Computed properties of CdGaAsS (R3m)

The starting structure is a calculated one, made by putting other elements into a structure from the Materials Project or the Crystallography Open Database and relaxing it with the learned potential PET-OMat.

Method
Our DFT code relaxed the cell in HSE06, with our DFT code's soft PAW datasets, plane waves to 420 eV, Gaussian smearing of 0.02 eV. A copy was also relaxed with r2SCAN (our DFT code) and the machine-learned potential PET-MAD-S 1.6.

Computing times, on virtual CPUs of a shared AMD EPYC server
Method | k-points | One run
HSE06 (our DFT code) | 8×8×8 | 67 s on 4 CPUs
HSE06 (VASP) | 4×4×4 | not given
r2SCAN (our DFT code) | 8×8×8 | 50 s on 1 CPU
MS-B86bl (VASP) | 8×8×8 | not given
GLLB-SC (GPAW) | 8×8×8 | not given
PET-MAD-S 1.6 | n/a | under 1 s on 1 CPU
One run is the wall time to compute the 4-atom cell from scratch, at fixed geometry with those k-points, plus any analysis of its bands, orbitals and charges, which differs between methods. Semilocal runs correct the energies, forces and stresses of HSE06 (VASP) for a coarse k-mesh, and a single run's time leaves them out.

The formation energy's elemental references include the S8 molecule.

Structure
The crystal is trigonal, R3m (No. 160, hexagonal axes), with a = 4.062 Å, c = 20.222 Å. Its sites are S 3a (0, 0, 0.6168); Ga 3a (0, 0, 0.5013); As 3a (0, 0, 0.1299); Cd 3a (0, 0, 0.0005). Cd has 1 As at 2.62 and 3 S at 2.56 Å; Ga has 3 As at 2.47 and 1 S at 2.34 Å.

Properties
Property | Method and value
Band gap (eV) | HSE06 gives 1.35, r2SCAN gives 1.00
Formation energy (eV/atom) | HSE06 gives −0.613, r2SCAN gives −0.631, PET-MAD-S 1.6 gives −0.624
Volume per atom (Å³) | HSE06 gives 24.08, r2SCAN gives 23.92, PET-MAD-S 1.6 gives 24.01
Bulk modulus (GPa) | PET-MAD-S 1.6 gives 61
Harmonic-mean electron mass (m_e) | r2SCAN gives 0.074
Harmonic-mean hole mass (m_e) | r2SCAN gives 0.15

In HSE06 the gap is direct; the valence edge is mainly As p; the conduction edge is mainly Ga s and As s. Local-orbital LDA in the program GPAW disagrees on the band gap, giving 0.31 eV. PBEsol+D3(BJ) in the program VASP disagrees on the band gap, giving 0.42 eV.

Stability
At 0 K, PBEsol in our DFT code finds no imaginary vibration at the zone centre.